Tetragonal RuAgZn2 from first principles

This crystal was derived from RuCuZn2 (P4/mmm) by replacing Cu by Ag.

Structure relaxed by r2SCAN in a DFT program. Relaxed separately: the hybrid HSE06.

Computing times, on virtual CPUs of a shared AMD EPYC server
Method | k-points | One run
r2SCAN | 9×9×11 | 29 s on 1 CPU
r2SCAN+SOC | 9×9×11 | 38 s on 1 CPU
HSE06 | 7×7×9 | 44 s on 2 CPUs
One run is the wall time to compute the 4-atom cell from scratch, at fixed geometry with those k-points, plus any analysis of its bands, orbitals and charges, which differs between methods.

The plasma energy is the unscreened one, from the bands' slopes on the Fermi surface, which was sampled on a fine grid of its own, and not on the k-mesh. It is not the plasmon's energy, which is shifted by transitions between bands. Among metals that have been measured, Drude fits to optical data mostly come within 10% of such values for simple and noble metals. They are up to about 40% lower for transition metals and their compounds, and lower still for strongly correlated ones. The mean over directions is a root mean square. The resistivity is only the part that phonons cause in a perfect, ordered crystal, by the Boltzmann equation with harmonic phonons and no thermal expansion. In tests, half of 74 compounds measured 1.1 to 2 times r2SCAN's value, or 1.2 to 2.1 times PBEsol's, in part from their defects. A quarter measured more, carbides often several times as much, and a few about a third less than was computed. The mean over directions is the inverse of the mean conductivity, and is near a polycrystal's value. HSE06 tends to make a metal's bands too wide and its moments too large, so a GGA is often nearer to measurement.

Property | r2SCAN | HSE06
Formation energy (eV/atom) | −0.052 | −0.072
Volume per atom (Å³) | 14.15 | 14.34
Resistivity from phonons at 300 K (mean over directions), in μΩ cm | 6.43 | n/a
Drude plasma energy (mean over directions), in eV | 4.64 | n/a

It has no band gap in r2SCAN, and the states at the Fermi level are mainly Ru d. It has none in HSE06 either.

At 0 K, r2SCAN finds no imaginary vibration in a supercell of 144 atoms.

The crystal is tetragonal (P4/mmm). Its primitive cell in extended XYZ format, in Å:
4
Lattice="4.1582 0 0 0 4.1582 0 0 0 3.2744" pbc="T T T"
Ag 2.079 2.079 0
Zn 0 2.079 1.637
Zn 2.079 0 1.637
Ru 0 0 0